Relaxed structures: InBiO2

Films of InBiO2 with (10-10) faces were cut to different thicknesses. Each has the bulk's composition, and bare surfaces. Indices refer to the conventional cell of the ordered crystal (P63/mmc). The in-plane lattice was held at the bulk's, and all atoms relaxed.

InBiO2 (P63/mmc), relaxed in r2SCAN:
{"group": "P6_3/mmc", "cell": {"a": 3.352, "c": 13.814}, "sites": [["Bi", "2c", "1/3", "2/3", 0.25], ["In", "2a", 0, 0, 0], ["O", "4f", "1/3", "2/3", 0.0778]]}

InBiO2 (P63/mmc), relaxed in PBEsol:
{"group": "P6_3/mmc", "cell": {"a": 3.344, "c": 13.794}, "sites": [["Bi", "2c", "1/3", "2/3", 0.25], ["In", "2a", 0, 0, 0], ["O", "4f", "1/3", "2/3", 0.0784]]}

The (10-10) surface of InBiO2 (P63/mmc), 5.8 Å film, relaxed in r2SCAN:
16
Lattice="3.3524 0 0 0 13.8141 0 0 0 17.8273" pbc="T T F"
Bi 0 3.454 6.612
O 0 1.122 6.672
O 0 5.785 6.672
In 1.676 0.192 7.533
In 1.676 6.715 7.533
O 0 7.982 8.3
O 0 12.739 8.3
Bi 0 10.361 8.378
Bi 1.676 3.454 9.449
O 1.676 1.075 9.527
O 1.676 5.832 9.527
In 0 7.099 10.294
In 0 13.622 10.294
O 1.676 8.029 11.155
Bi 1.676 10.361 11.215
O 1.676 12.692 11.155

The (10-10) surface of InBiO2 (P63/mmc), 5.8 Å film, relaxed in PBEsol:
16
Lattice="3.3442 0 0 0 13.7946 0 0 0 17.8273" pbc="T T F"
Bi 0 3.449 6.639
O 0 1.123 6.654
O 0 5.775 6.654
In 1.672 0.199 7.534
In 1.672 6.698 7.534
O 0 7.978 8.293
O 0 12.714 8.293
Bi 0 10.346 8.389
Bi 1.672 3.449 9.439
O 1.672 1.08 9.534
O 1.672 5.817 9.534
In 0 7.096 10.293
In 0 13.596 10.293
O 1.672 8.02 11.173
Bi 1.672 10.346 11.188
O 1.672 12.672 11.173

The (10-10) surface of InBiO2 (P63/mmc), 8.7 Å film, relaxed in r2SCAN:
24
Lattice="3.3524 0 0 0 13.8141 0 0 0 20.7236" pbc="T T F"
Bi 0 3.454 6.44
O 0 1.109 6.651
O 0 5.798 6.651
In 1.676 0.182 7.536
In 1.676 6.725 7.536
Bi 0 10.361 8.313
O 0 7.947 8.382
O 0 12.774 8.382
O 1.676 1.109 9.494
Bi 1.676 3.454 9.461
O 1.676 5.798 9.494
In 0 0 10.362
In 0 6.907 10.362
O 1.676 8.016 11.229
O 1.676 12.705 11.229
Bi 1.676 10.361 11.263
O 0 1.04 12.342
O 0 5.867 12.342
Bi 0 3.454 12.411
In 1.676 7.089 13.187
In 1.676 13.632 13.187
O 0 8.016 14.073
O 0 12.705 14.073
Bi 0 10.361 14.284

The (10-10) surface of InBiO2 (P63/mmc), 8.7 Å film, relaxed in PBEsol:
24
Lattice="3.3442 0 0 0 13.7946 0 0 0 20.7236" pbc="T T F"
Bi 0 3.449 6.477
O 0 1.108 6.634
O 0 5.789 6.634
In 1.672 0.183 7.534
In 1.672 6.714 7.534
Bi 0 10.346 8.335
O 0 7.944 8.377
O 0 12.748 8.377
O 1.672 1.113 9.494
Bi 1.672 3.449 9.465
O 1.672 5.784 9.494
In 0 0 10.362
In 0 6.897 10.362
O 1.672 8.01 11.23
O 1.672 12.682 11.23
Bi 1.672 10.346 11.259
O 0 1.047 12.347
O 0 5.85 12.347
Bi 0 3.449 12.388
In 1.672 7.081 13.19
In 1.672 13.611 13.19
O 0 8.006 14.089
O 0 12.686 14.089
Bi 0 10.346 14.246

The (10-10) surface of InBiO2 (P63/mmc), 11.6 Å film, relaxed in r2SCAN:
32
Lattice="3.3524 0 0 0 13.8141 0 0 0 23.62" pbc="T T F"
Bi 0 3.454 6.498
O 0 1.107 6.681
O 0 5.8 6.681
In 1.676 0.167 7.556
In 1.676 6.74 7.556
O 0 7.964 8.415
Bi 0 10.361 8.357
O 0 12.757 8.415
Bi 1.676 3.454 9.338
O 1.676 1.105 9.496
O 1.676 5.802 9.496
In 0 6.912 10.383
In 0 13.809 10.383
Bi 1.676 10.361 11.175
O 1.676 7.99 11.304
O 1.676 12.731 11.304
O 0 1.083 12.316
O 0 5.824 12.316
Bi 0 3.454 12.445
In 1.676 0.005 13.237
In 1.676 6.902 13.237
O 0 8.012 14.124
O 0 12.709 14.124
Bi 0 10.361 14.282
O 1.676 1.057 15.205
O 1.676 5.85 15.205
Bi 1.676 3.454 15.263
In 0 7.074 16.064
In 0 13.647 16.064
O 1.676 8.014 16.939
O 1.676 12.707 16.939
Bi 1.676 10.361 17.122

The (10-10) surface of InBiO2 (P63/mmc), 11.6 Å film, relaxed in PBEsol:
32
Lattice="3.3442 0 0 0 13.7946 0 0 0 23.62" pbc="T T F"
Bi 0 3.449 6.535
O 0 1.104 6.661
O 0 5.793 6.661
In 1.672 0.173 7.554
In 1.672 6.725 7.554
O 0 7.956 8.408
Bi 0 10.346 8.387
O 0 12.735 8.408
Bi 1.672 3.449 9.357
O 1.672 1.107 9.498
O 1.672 5.79 9.498
In 0 6.907 10.381
In 0 13.785 10.381
Bi 1.672 10.346 11.192
O 1.672 7.984 11.307
O 1.672 12.708 11.307
O 0 1.086 12.313
O 0 5.811 12.313
Bi 0 3.449 12.428
In 1.672 0.01 13.239
In 1.672 6.887 13.239
O 0 8.004 14.122
O 0 12.687 14.122
Bi 0 10.346 14.263
O 1.672 1.059 15.212
Bi 1.672 3.449 15.233
O 1.672 5.838 15.212
In 0 7.07 16.066
In 0 13.622 16.066
O 1.672 8.001 16.959
O 1.672 12.69 16.959
Bi 1.672 10.346 17.085

The (10-10) surface of InBiO2 (P63/mmc), 14.5 Å film, relaxed in r2SCAN:
40
Lattice="3.3524 0 0 0 13.8141 0 0 0 26.5164" pbc="T T F"
Bi 0 3.454 6.39
O 0 1.111 6.665
O 0 5.796 6.665
In 1.676 0.178 7.55
In 1.676 6.729 7.55
Bi 0 10.361 8.278
O 0 7.955 8.402
O 0 12.766 8.402
Bi 1.676 3.454 9.321
O 1.676 1.101 9.5
O 1.676 5.806 9.5
In 0 6.921 10.387
In 0 13.8 10.387
Bi 1.676 10.361 11.173
O 1.676 7.994 11.323
O 1.676 12.727 11.323
O 0 1.072 12.31
Bi 0 3.454 12.311
O 0 5.835 12.31
In 1.676 0 13.258
In 1.676 6.907 13.258
O 0 7.979 14.206
Bi 0 10.361 14.206
O 0 12.742 14.206
O 1.676 1.087 15.193
O 1.676 5.82 15.193
Bi 1.676 3.454 15.343
In 0 0.014 16.13
In 0 6.893 16.13
O 1.676 8.008 17.016
O 1.676 12.713 17.016
Bi 1.676 10.361 17.195
O 0 1.048 18.114
O 0 5.859 18.114
Bi 0 3.454 18.238
In 1.676 7.085 18.966
In 1.676 13.636 18.966
O 0 8.018 19.852
O 0 12.703 19.852
Bi 0 10.361 20.126

The (10-10) surface of InBiO2 (P63/mmc), 14.5 Å film, relaxed in PBEsol:
40
Lattice="3.3442 0 0 0 13.7946 0 0 0 26.5164" pbc="T T F"
Bi 0 3.449 6.449
O 0 1.108 6.651
O 0 5.79 6.651
In 1.672 0.18 7.551
In 1.672 6.717 7.551
Bi 0 10.346 8.329
O 0 7.951 8.4
O 0 12.741 8.4
Bi 1.672 3.449 9.343
O 1.672 1.105 9.502
O 1.672 5.792 9.502
In 0 6.913 10.387
In 0 13.779 10.387
Bi 1.672 10.346 11.191
O 1.672 7.989 11.324
O 1.672 12.703 11.324
O 0 1.077 12.31
Bi 0 3.449 12.313
O 0 5.82 12.31
In 1.672 0 13.258
In 1.672 6.897 13.258
O 0 7.974 14.207
Bi 0 10.346 14.204
O 0 12.718 14.207
O 1.672 1.092 15.192
O 1.672 5.805 15.192
Bi 1.672 3.449 15.325
In 0 0.016 16.129
In 0 6.881 16.129
O 1.672 8.003 17.014
O 1.672 12.689 17.014
Bi 1.672 10.346 17.173
O 0 1.054 18.116
O 0 5.843 18.116
Bi 0 3.449 18.188
In 1.672 7.078 18.965
In 1.672 13.614 18.965
O 0 8.005 19.866
O 0 12.687 19.866
Bi 0 10.346 20.068
